Relaxed structures: GeSb2S4

In GeSb2S4, one Sb atom in 8 (site 1 of 2) was replaced by Ti, Sn or Pb. All runs used one cell of 28 atoms, in which the atoms and the lattice relaxed.

Ti substituting for Sb (site 1 of 2) in GeSb2S4 (R3m), 1 in 8, spin-polarized, relaxed in rev-vdW-DF2 (VASP):
{"group": "R3m", "cell": {"a": 7.685, "c": 37.442}, "sites": [["Ge", "3a", 0, 0, 0.0671], ["Ge", "9b", 0.0008, 0.5004, 0.0671], ["S", "3a", 0, 0, 0.2125], ["S", "3a", 0, 0, 0.3688], ["S", "3a", 0, 0, 0.6351], ["S", "3a", 0, 0, 0.792], ["S", "9b", 0.0321, 0.5161, 0.6287], ["S", "9b", 0.1684, 0.3369, 0.7023], ["S", "9b", 0.17, 0.34, 0.1251], ["S", "9b", 0.1815, 0.3631, 0.5493], ["Sb", "3a", 0, 0, 0.495], ["Sb", "9b", 0.0041, 0.502, 0.4997], ["Sb", "9b", 0.1671, 0.3343, 0.2631], ["Ti", "3a", 0, 0, 0.9237]]}

Ti substituting for Sb (site 1 of 2) in GeSb2S4 (R3m), 1 in 8, spin-polarized, relaxed in LDA (CP2K):
{"group": "R3m", "cell": {"a": 7.55, "c": 36.119}, "sites": [["Ge", "3a", 0, 0, 0.433], ["Ge", "9b", 0.1669, 0.3337, 0.7656], ["S", "3a", 0, 0, 0.1308], ["S", "3a", 0, 0, 0.2879], ["S", "3a", 0, 0, 0.7115], ["S", "3a", 0, 0, 0.8621], ["S", "9b", 0.0033, 0.5017, 0.1314], ["S", "9b", 0.0043, 0.5022, 0.7116], ["S", "9b", 0.029, 0.5145, 0.283], ["S", "9b", 0.1844, 0.3688, 0.202], ["Sb", "3a", 0, 0, 0.0062], ["Sb", "9b", 0.0005, 0.5002, 0.5691], ["Sb", "9b", 0.1685, 0.337, 0.335], ["Ti", "3a", 0, 0, 0.5751]]}

Sn substituting for Sb (site 1 of 2) in GeSb2S4 (R3m), 1 in 8, relaxed in LDA (CP2K):
{"group": "R3m", "cell": {"a": 7.58, "c": 36.101}, "sites": [["Ge", "3a", 0, 0, 0.4321], ["Ge", "9b", 0.1673, 0.3345, 0.7658], ["S", "3a", 0, 0, 0.1318], ["S", "3a", 0, 0, 0.2876], ["S", "3a", 0, 0, 0.713], ["S", "3a", 0, 0, 0.8612], ["S", "9b", 0.0003, 0.5001, 0.132], ["S", "9b", 0.0036, 0.5018, 0.8623], ["S", "9b", 0.1669, 0.3338, 0.6223], ["S", "9b", 0.1673, 0.3345, 0.0463], ["Sb", "3a", 0, 0, 0.001], ["Sb", "9b", 0.0008, 0.5004, 0.0037], ["Sb", "9b", 0.1677, 0.3355, 0.902], ["Sn", "3a", 0, 0, 0.5703]]}

Pb substituting for Sb (site 1 of 2) in GeSb2S4 (R3m), 1 in 8, relaxed in LDA (CP2K):
{"group": "R3m", "cell": {"a": 7.595, "c": 36.199}, "sites": [["Ge", "3a", 0, 0, 0.4327], ["Ge", "9b", 0.167, 0.3341, 0.7654], ["Pb", "3a", 0, 0, 0.5709], ["S", "3a", 0, 0, 0.1307], ["S", "3a", 0, 0, 0.2874], ["S", "3a", 0, 0, 0.7124], ["S", "3a", 0, 0, 0.8609], ["S", "9b", 0.0001, 0.5, 0.132], ["S", "9b", 0.0127, 0.5064, 0.8617], ["S", "9b", 0.1678, 0.3356, 0.0465], ["S", "9b", 0.1687, 0.3375, 0.6236], ["Sb", "3a", 0, 0, 0.0033], ["Sb", "9b", 0.0005, 0.5002, 0.0033], ["Sb", "9b", 0.1685, 0.3371, 0.9014]]}
